ZnN2F2 (C2/m)

The starting structure is a calculated one from the Alexandria database (agm005958637).

The geometry is from rVV10 (our DFT code, 420 eV cutoff) under symmetry constraints. Single-point runs followed with the hybrid r2SCANh (our DFT code). Values from the hybrid HSE06+D3(BJ) (our DFT code) and r2SCAN+D3(BJ) (our DFT code) follow a separate relaxation.

Computing times, on virtual CPUs of a shared AMD EPYC server
Method | k-points | One run
rVV10 (our DFT code) | 10×10×4 | 22 s on 1 CPU
r2SCAN+D3(BJ) (our DFT code) | 10×10×4 | 17 s on 1 CPU
r2SCANh (our DFT code) | 5×5×2 | 25 s on 1 CPU
HSE06+D3(BJ) (our DFT code) | 5×5×2 | 15 s on 1 CPU
One run is the wall time to compute the 5-atom cell from scratch, at fixed geometry with those k-points, plus any analysis of its bands, orbitals and charges, which differs between methods. Semilocal runs correct the energies, forces and stresses of HSE06+D3(BJ) (our DFT code) for a coarse k-mesh, and a single run's time leaves them out.

The relaxed crystal lies within 0.1 Å of the higher symmetry P-3m1. In a test of crystals so near a higher symmetry, about one in twenty had stopped over 1 meV per atom short of its minimum. HSE06+D3(BJ) (our DFT code): In tests on layered crystals, this functional made a layer's own lattice about 1% too small, and put the layers about 3% too close. r2SCANh is a global hybrid on r2SCAN. The HSE06+D3(BJ) k-mesh is coarse, which can put its gap about 0.05 eV off. The geometry comes from the rVV10 functional, which tends to make lattice constants too large, by up to about 3%.

Monoclinic, C2/m (No. 12), with a = 5.580 Å, b = 3.222 Å, c = 7.848 Å, β = 90.6°
N 4i (0.003, 0, 0.430)
F 4i (0.669, 0, 0.122)
Zn 2a (0, 0, 0)

Zn has 6 F at 2.09 Å.

At 0 K, rVV10 finds no imaginary vibration at the zone centre, though rVV10 in the program VASP finds almost no stiffness against one strain.

Property | rVV10 | HSE06+D3(BJ) | r2SCAN+D3(BJ) | r2SCANh
Band gap (eV) | 4.48 | 7.27 | 5.54 | 6.62
Formation energy (eV/atom) | −1.408 | −1.417 | −1.492 | n/a
Volume per atom (Å³) | 14.11 | 14.20 | 13.79 | n/a
Mean static permittivity | n/a | n/a | 3.8 | n/a
Bulk modulus (GPa) | 27 | 24 | 27 | n/a
Harmonic-mean electron mass (m_e) | 0.776 | 0.761 | 0.775 | n/a
Mean electronic permittivity | n/a | n/a | 2.08 | n/a

In rVV10 the gap is direct; the valence edge is mainly F p and Zn d. LDA in the program VASP disagrees on the volume per atom, giving 12.61 Å³. The machine-learned potential SevenNet-l3i5+D3(BJ) has no result, as it relaxes the crystal to another structure.